Relaxed structures: NaAg2PS4

A uniaxial stress strained NaAg2PS4 along [001]. Positive strain is tensile. Indices refer to the conventional cell of the ordered crystal (I-42m). The atoms and the rest of the lattice relaxed, so that the only stress is the imposed one.

NaAg2PS4 (I-42m), -1.2% uniaxial strain along [001], relaxed in LDA (GPAW):
{"group": "I-42m", "cell": {"a": 5.994, "c": 9.266}, "sites": [["Ag", "4d", 0, 0.5, 0.25], ["Na", "2a", 0, 0, 0], ["P", "2b", 0, 0, 0.5], ["S", "8i", 0.2014, 0.2014, 0.6228]]}

NaAg2PS4 (I-42m), -2.4% uniaxial strain along [001], relaxed in LDA (GPAW):
{"group": "I-42m", "cell": {"a": 6.022, "c": 9.154}, "sites": [["Ag", "4d", 0, 0.5, 0.25], ["Na", "2a", 0, 0, 0], ["P", "2b", 0, 0, 0.5], ["S", "8i", 0.2009, 0.2009, 0.6237]]}

NaAg2PS4 (I-42m), -3.6% uniaxial strain along [001], relaxed in LDA (GPAW):
{"group": "I-42m", "cell": {"a": 6.052, "c": 9.041}, "sites": [["Ag", "4d", 0, 0.5, 0.25], ["Na", "2a", 0, 0, 0], ["P", "2b", 0, 0, 0.5], ["S", "8i", 0.2003, 0.2003, 0.6246]]}

NaAg2PS4 (I-42m), -3.6% uniaxial strain along [001], other dimensions held, relaxed in LDA (GPAW):
{"group": "I-42m", "cell": {"a": 5.966, "c": 9.041}, "sites": [["Ag", "4d", 0, 0.5, 0.25], ["Na", "2a", 0, 0, 0], ["P", "2b", 0, 0, 0.5], ["S", "8i", 0.2029, 0.2029, 0.623]]}
